Crystal record: AuInPCl (R3m)

The starting structure is that of HgTe (F-43m), with Te replaced by equal parts of P and Cl and Hg replaced by equal parts of Au and In in one ordered arrangement.

How was it computed?
The DFT code relaxed the cell in rVV10, with the DFT code's soft PAW datasets, plane waves to 420 eV, Gaussian smearing of 0.1 eV.

Computing times, on virtual CPUs of a shared Intel Xeon (Granite Rapids) server
Method | k-points | One run
rVV10 | 11×11×11 | 2.3 min on 1 CPU
r2SCAN | 11×11×11 | 1.9 min on 1 CPU
One run is the wall time to compute the 4-atom cell from scratch, at fixed geometry with those k-points, plus any analysis of its bands, orbitals and charges, which differs between methods.

A machine-learned potential finds that this structure, once disturbed, distorts and gains at least 90 meV per atom. The density of states is a broadened average over interpolated bands, and can be 20% or more from the value at the Fermi level itself. The formation energy's elemental references include orthorhombic P. The Fermi velocity is from interpolated bands, which at times puts it 10 to 20% too low. The geometry comes from the rVV10 functional, which tends to make lattice constants too large, by up to about 3%.

What does the calculation predict?
Property | rVV10
Formation energy (eV/atom) | −0.230
Volume per atom (Å³) | 28.00
Density of states at E_F (states/eV per atom) | 0.52
Mean Fermi velocity (10⁵ m/s) | 3.7

It has no band gap in rVV10.

Where are the atoms?
{"space_group": "R3m (No. 160, hexagonal axes)", "abc_angstrom": [4.209, 4.209, 21.903], "angles": [90, 90, 120], "sites": [["P", "3a", 0, 0, 0.1377], ["Cl", "3a", 0, 0, 0.6224], ["In", "3a", 0, 0, 0.018], ["Au", "3a", 0, 0, 0.472]]}